Relaxed structures: TiAl4

Films of TiAl4 were cut with (001), (100) or (110) faces. Each has the bulk's composition, and bare surfaces. Indices refer to the conventional cell of the ordered crystal (C2/m). On the cubic axes of the simpler crystal in which Al and Ti aren't told apart, (001) is of the type {310}, (100) is of the type {210} and (110) is of the type {521}. The in-plane lattice was held at the bulk's, and all atoms relaxed.

The (001) surface of TiAl4 (C2/m), 10.2 Å film, relaxed in PBE (Quantum ESPRESSO):
10
Lattice="3.2774 0 0 -1.6387 4.8793 0 0 0 22.199" pbc="T T F"
Al 1.639 3.421 6.779
Al 0 1.386 7.321
Ti 0 4.525 8.711
Al 1.639 2.358 9.363
Al 0 0.573 10.759
Al 0 3.419 11.44
Al 1.639 1.634 12.836
Ti 1.639 4.346 13.488
Al 0 2.606 14.878
Al 1.639 0.571 15.42

The (100) surface of TiAl4 (C2/m), 10.9 Å film, relaxed in PBE (Quantum ESPRESSO):
15
Lattice="6.8368 0 0 0 3.2774 0 0 0 23.1762" pbc="T T F"
Al 0.794 1.639 6.58
Al 5.4 0 7.077
Ti 3.274 1.639 7.993
Al 1.188 0 8.737
Al 5.908 1.639 9.385
Al 3.942 0 10.117
Al 1.784 1.639 10.827
Ti 6.54 0 11.588
Al 4.46 1.639 12.35
Al 2.302 0 13.059
Al 0.336 1.639 13.791
Al 5.056 0 14.439
Ti 2.97 1.639 15.183
Al 0.844 0 16.099
Al 5.45 1.639 16.596

The (110) surface of TiAl4 (C2/m), 9.0 Å film, relaxed in PBE (Quantum ESPRESSO):
15
Lattice="5.1472 -0.0027 0 -0.8039 5.2827 0 0 0 21.3245" pbc="T T F"
Al 3.217 3.585 6.617
Al 0.668 4.753 7.082
Ti 4.08 0.858 7.644
Al 1.62 1.973 8.109
Al 4.48 3.279 8.97
Al 2.026 4.454 9.472
Al 0.364 0.577 9.982
Ti 3.064 1.713 10.662
Al 0.616 2.852 11.343
Al 3.297 4.255 11.852
Al 1.647 0.147 12.355
Al 4.507 1.453 13.216
Ti 2.047 2.568 13.68
Al -0.491 3.959 14.242
Al 2.107 5.124 14.707
